Relaxed structures: La4N2S3

Films of La4N2S3 with (100) faces were cut to different thicknesses. Each has the bulk's composition, and bare surfaces. Indices refer to the conventional cell of the ordered crystal (Pnnm). The in-plane lattice was held at the bulk's, and all atoms relaxed.

La4N2S3 (Pnnm), relaxed in PBE:
{"group": "Pnnm", "cell": {"a": 6.805, "b": 15.594, "c": 4.082}, "sites": [["La", "4g", 0.2186, 0.5652, 0], ["La", "4g", 0.2259, 0.3447, 0.5], ["N", "4g", 0.1258, 0.4171, 0], ["S", "2a", 0, 0, 0], ["S", "4g", 0.2031, 0.702, 0.5]]}

The (100) surface of La4N2S3 (Pnnm), 6.8 Å film, relaxed in PBE:
18
Lattice="15.5944 0 0 0 4.0817 0 0 0 19.4775" pbc="T T F"
S 14.068 0 5.434
La 0.039 2.041 6.348
La 12.854 0 8.015
N 1.854 2.041 8.001
N 14.251 2.041 8.162
La 3.189 0 8.272
S 10.212 2.041 8.582
S 5.77 2.041 8.651
La 7.937 0 9.501
La 0.14 2.041 9.977
S 13.568 0 10.826
S 2.415 0 10.896
La 10.986 2.041 11.205
N 6.454 0 11.316
N 9.651 0 11.476
La 5.057 2.041 11.463
La 7.836 0 13.129
S 6.271 2.041 14.044

The (100) surface of La4N2S3 (Pnnm), 10.2 Å film, relaxed in PBE:
27
Lattice="15.5944 0 0 0 4.0817 0 0 0 22.88" pbc="T T F"
S 14.04 0 5.717
La 0.16 2.041 6.294
N 2.404 2.041 7.477
La 3.759 0 7.602
N 14.778 2.041 8.347
S 6.131 2.041 8.375
La 13.298 0 8.464
S 11.057 2.041 8.913
La 7.931 0 9.593
La 1.111 2.041 9.701
S 3.13 0 10.266
La 5.055 2.041 11.208
N 6.381 0 11.313
S 0 0 11.44
N 9.214 0 11.567
La 10.54 2.041 11.672
S 12.464 0 12.614
La 14.483 2.041 13.179
La 7.663 0 13.287
S 4.538 2.041 13.967
La 2.296 0 14.416
N 0.816 2.041 14.533
S 9.464 2.041 14.505
La 11.836 0 15.278
N 13.191 2.041 15.403
La 15.434 2.041 16.586
S 1.555 0 17.163

The (100) surface of La4N2S3 (Pnnm), 13.6 Å film, relaxed in PBE:
36
Lattice="15.5944 0 0 0 4.0817 0 0 0 26.2825" pbc="T T F"
La 2.542 0 6.527
La 14.491 2.041 6.508
S 12.727 0 6.571
N 1.454 2.041 6.711
S 7.384 2.041 8.108
N 14.44 2.041 8.756
S 3.115 0 9.165
La 13.106 0 9.467
La 8.604 0 9.646
La 0.978 2.041 9.553
S 10.998 2.041 9.857
La 5.362 2.041 9.991
N 6.406 0 10.657
S 0.082 0 11.346
N 9.08 0 12.132
La 10.262 2.041 12.638
La 6.841 0 12.905
S 4.681 2.041 13.007
S 12.478 0 13.276
La 14.638 2.041 13.377
La 2.465 0 13.645
N 1.283 2.041 14.151
S 7.879 2.041 14.936
N 14.203 2.041 15.625
La 13.159 0 16.292
S 3.201 0 16.426
La 0.807 2.041 16.637
La 8.776 0 16.73
La 5.309 2.041 16.816
S 10.912 2.041 17.117
N 6.643 0 17.526
S 15.181 0 18.174
N 9.251 0 19.571
S 4.93 2.041 19.712
La 6.693 0 19.775
La 10.34 2.041 19.755
